Relaxed structures from a DFT study of Li on Al's site in AlAs (F-43m)

They can include metastable forms and reference structures, such as a clean host or a free molecule. Learned potentials proposed many of the starting structures, and made any amorphous part.

A periodic cell (Al26As27Li, charge -2), relaxed in DD-RSH-CAM:
54
Lattice="-8.5181 0 8.5181 0 8.5181 8.5181 -8.5181 8.5181 0" pbc="T T T"
As -7.107 7.108 4.24
As -9.947 9.948 4.247
As -4.261 4.279 4.258
Al -2.834 2.851 5.683
Al -5.688 5.702 5.683
Al -8.524 8.523 5.662
As -7.094 4.257 7.095
As -9.941 7.1 7.095
As -4.246 7.105 7.104
As -12.786 9.949 7.088
As -7.1 9.942 7.099
As -9.937 12.804 7.099
Al -8.517 5.668 8.518
Al -11.372 8.523 8.512
Al -5.665 8.522 8.523
Al -8.519 11.378 8.517
Li -8.507 16.966 8.53
Al -14.229 11.327 8.563
Al -11.339 14.22 8.575
As -9.94 4.258 9.942
As -12.793 7.108 9.93
As -7.095 7.099 9.943
As -15.651 9.924 9.901
As -9.936 9.942 9.937
As -4.252 9.947 9.947
As -12.784 12.767 9.928
As -7.102 12.805 9.934
As -9.946 15.63 9.939
Al -14.234 8.58 11.319
Al -16.99 11.327 11.323
Al -8.58 14.222 11.336
Al -11.341 16.989 11.339
Al -11.352 5.701 11.35
Al -8.513 8.522 11.374
Al -11.368 11.359 11.372
Al -5.687 11.369 11.35
Al -14.189 14.179 11.366
As -9.931 7.105 12.793
As -12.774 9.919 12.781
As -7.088 9.947 12.788
As -15.627 12.767 12.771
As -9.924 12.764 12.788
As -12.776 15.62 12.778
Al -11.315 8.576 14.24
Al -8.562 11.321 14.236
Al -14.183 11.36 14.186
Al -16.977 14.221 14.217
Al -11.363 14.177 14.19
Al -14.213 16.989 14.214
As -12.765 12.764 15.63
As -15.612 15.63 15.611
As -9.894 9.912 15.663
Al -11.32 11.321 16.994
Al -14.215 14.221 16.976

A periodic cell (Al26As27Li, charge -1, net moment 1 μB), relaxed in DD-RSH-CAM:
54
Lattice="-8.5181 0 8.5181 0 8.5181 8.5181 -8.5181 8.5181 0" pbc="T T T"
Al -5.653 5.657 0.023
Al -5.674 2.843 2.831
As -7.1 7.107 4.242
As -9.937 9.943 4.241
As -4.262 4.272 4.257
Al -5.68 0.057 5.678
Al -2.835 2.843 5.669
Al -11.361 5.675 5.689
Al -5.689 5.697 5.683
Al -0.024 5.66 5.653
Al -8.519 8.518 5.664
As -7.097 4.259 7.095
As -9.94 7.109 7.103
As -4.248 7.106 7.095
As -7.102 9.942 7.098
As -12.781 9.97 7.111
As -9.954 12.788 7.105
Al -8.517 5.67 8.516
Al -11.367 8.526 8.52
Al -5.668 8.517 8.516
Al -8.521 11.366 8.517
Al -14.232 11.351 8.57
Al -11.367 14.208 8.557
Li -8.528 17.005 8.55
As -9.936 4.249 9.934
As -12.783 7.115 9.949
As -7.105 7.109 9.939
As -15.628 9.917 9.898
As -4.247 9.942 9.934
As -9.948 9.955 9.946
As -12.794 12.781 9.941
As -7.109 12.789 9.95
As -9.949 15.58 9.942
Al -11.351 5.681 11.348
Al -14.229 8.58 11.334
Al -16.995 11.318 11.309
Al -11.332 17.016 11.328
Al -5.689 5.677 11.362
Al -8.522 8.525 11.365
Al -11.378 11.372 11.381
Al -8.563 14.21 11.362
As -9.953 7.113 12.781
As -12.779 9.926 12.784
As -7.113 9.97 12.778
As -15.627 12.762 12.765
As -9.938 12.779 12.796
As -12.786 15.624 12.787
Al -11.332 8.578 14.233
Al -8.572 11.345 14.237
Al -14.19 11.357 14.192
As -15.511 15.504 15.51
As -9.892 9.905 15.637
As -12.762 12.759 15.63
Al -11.306 11.311 16.995

A periodic cell (Al26As27Li), relaxed in DD-RSH-CAM:
54
Lattice="-8.5181 0 8.5181 0 8.5181 8.5181 -8.5181 8.5181 0" pbc="T T T"
Al -5.641 5.664 0.026
Al -2.859 0.049 2.849
Al -5.678 2.85 2.84
Al -8.497 5.663 2.879
As -4.262 4.279 4.256
As -7.089 7.12 4.26
As -9.934 9.957 4.263
Al -0.033 5.676 5.644
Al -5.669 0.051 5.659
Al -2.845 2.854 5.672
Al -11.348 5.676 5.688
Al -5.685 5.689 5.681
Al -8.518 8.524 5.679
As -7.108 4.264 7.087
As -9.935 7.109 7.101
As -4.262 7.127 7.078
As -12.772 9.957 7.102
As -7.099 9.951 7.097
As -9.94 12.787 7.095
Al -5.71 2.831 8.512
Al -8.519 5.675 8.517
Al -2.873 5.679 8.481
Al -11.357 8.524 8.518
Al -5.678 8.524 8.516
Al -8.518 11.366 8.518
Li -8.5 16.919 8.534
As -9.946 4.264 9.93
As -12.775 7.12 9.949
As -7.105 7.112 9.931
As -15.608 9.944 9.946
As -9.939 9.951 9.938
As -4.264 9.963 9.924
As -12.788 12.771 9.941
As -7.099 12.787 9.939
As -10.043 15.51 10.049
Al -8.519 2.831 11.327
Al -5.692 5.684 11.344
Al -11.353 5.689 11.353
Al -8.52 8.525 11.359
Al -14.2 8.559 11.355
Al -11.359 11.361 11.367
As -9.956 7.126 12.775
As -12.77 9.945 12.784
As -7.112 9.964 12.773
As -15.613 12.772 12.765
As -9.937 12.766 12.796
As -12.778 15.607 12.777
Al -11.326 8.582 14.228
Al -8.554 11.326 14.24
Al -14.189 11.361 14.195
As -15.504 15.508 15.51
As -12.759 12.766 15.618
As -9.89 9.895 15.663
Al -11.313 11.326 17.005
